Relaxed structures: Y2Pd2Al

Films of Y2Pd2Al were cut with (100) or (101) faces. Each has the bulk's composition, and bare surfaces. Indices refer to the conventional cell of the ordered crystal (P4/mbm). The in-plane lattice was held at the bulk's, and all atoms relaxed.

Y2Pd2Al (P4/mbm), relaxed in PBEsol:
{"group": "P4/mbm", "cell": {"a": 7.387, "c": 3.763}, "sites": [["Al", "2b", 0, 0, 0.5], ["Pd", "4h", 0.1323, 0.3677, 0.5], ["Y", "4g", 0.1745, 0.6745, 0]]}

The (100) surface of Y2Pd2Al (P4/mbm), 11.1 Å film, relaxed in r2SCAN:
15
Lattice="7.4818 0 0 0 3.7728 0 0 0 22.9642" pbc="T T F"
Y 4.809 0 6.447
Pd 2.466 1.886 6.888
Al 7.469 1.886 7.946
Pd 4.873 1.886 8.422
Y 2.516 0 9.056
Y 6.09 0 10.246
Pd 0.988 1.886 10.474
Al 3.741 1.886 11.482
Pd 6.494 1.886 12.49
Y 1.392 0 12.718
Y 4.966 0 13.909
Pd 2.609 1.886 14.542
Al 0.012 1.886 15.019
Pd 5.016 1.886 16.076
Y 2.673 0 16.517

The (100) surface of Y2Pd2Al (P4/mbm), 11.1 Å film, relaxed in PBEsol:
15
Lattice="7.3869 0 0 0 3.7634 0 0 0 22.9642" pbc="T T F"
Y 4.739 0 6.502
Pd 2.439 1.882 6.942
Al 0.003 1.882 7.981
Pd 4.808 1.882 8.463
Y 2.491 0 9.093
Y 6.023 0 10.249
Pd 0.986 1.882 10.503
Al 3.693 1.882 11.482
Pd 6.401 1.882 12.461
Y 1.364 0 12.715
Y 4.896 0 13.871
Pd 2.579 1.882 14.501
Al 7.384 1.882 14.984
Pd 4.948 1.882 16.022
Y 2.648 0 16.462

The (101) surface of Y2Pd2Al (P4/mbm), 11.7 Å film, relaxed in r2SCAN:
35
Lattice="7.4818 0 0 0 8.3792 0 0 0 24.2304" pbc="T T F"
Y 6.203 1.959 6.682
Pd 2.289 7.105 6.804
Al 7.4 7.522 7.465
Pd 4.706 8.279 7.475
Y 1.352 4.585 7.697
Pd 1.158 1.491 8.003
Y 5.062 5.493 8.219
Al 3.743 2.439 8.716
Pd 6.577 3.299 9.026
Y 2.492 7.825 9.427
Y 6.088 0.493 9.9
Pd 2.792 4.896 9.981
Al 7.453 5.861 10.332
Y 1.334 2.731 10.928
Pd 4.746 6.645 10.939
Y 5.108 3.753 11.489
Pd 0.894 8.177 11.655
Al 3.741 0.736 12.115
Pd 6.587 1.674 12.576
Y 2.374 6.097 12.741
Pd 2.735 3.205 13.291
Y 6.148 7.12 13.302
Al 0.029 3.989 13.898
Pd 4.69 4.954 14.25
Y 1.394 0.978 14.331
Y 4.99 2.026 14.803
Pd 0.905 6.551 15.204
Al 3.739 7.412 15.514
Y 2.42 4.358 16.011
Pd 6.324 8.359 16.227
Y 6.13 5.266 16.533
Pd 2.776 1.572 16.755
Al 0.082 2.329 16.766
Pd 5.193 2.745 17.427
Y 1.279 7.891 17.549

The (101) surface of Y2Pd2Al (P4/mbm), 11.7 Å film, relaxed in PBEsol:
35
Lattice="7.3869 0 0 0 8.2903 0 0 0 24.2304" pbc="T T F"
Y 6.125 2.002 6.705
Pd 2.255 7.074 6.831
Al 7.279 7.478 7.481
Pd 4.624 8.256 7.503
Y 1.331 4.562 7.714
Pd 1.153 1.502 8.008
Y 4.975 5.469 8.24
Al 3.695 2.428 8.734
Pd 6.498 3.29 9.055
Y 2.458 7.752 9.444
Y 6.014 0.51 9.911
Pd 2.743 4.859 9.995
Al 7.353 5.794 10.353
Y 1.317 2.691 10.929
Pd 4.69 6.585 10.948
Y 5.032 3.723 11.491
Pd 0.881 8.084 11.661
Al 3.693 0.728 12.115
Pd 6.506 1.662 12.569
Y 2.355 6.023 12.739
Pd 2.697 3.161 13.283
Y 6.07 7.055 13.302
Al 0.034 3.952 13.878
Pd 4.644 4.887 14.235
Y 1.373 0.945 14.32
Y 4.929 1.994 14.786
Pd 0.889 6.456 15.176
Al 3.692 7.318 15.497
Y 2.412 4.277 15.99
Pd 6.233 8.244 16.222
Y 6.056 5.184 16.516
Pd 2.763 1.49 16.727
Al 0.108 2.268 16.749
Pd 5.132 2.672 17.399
Y 1.262 7.744 17.525
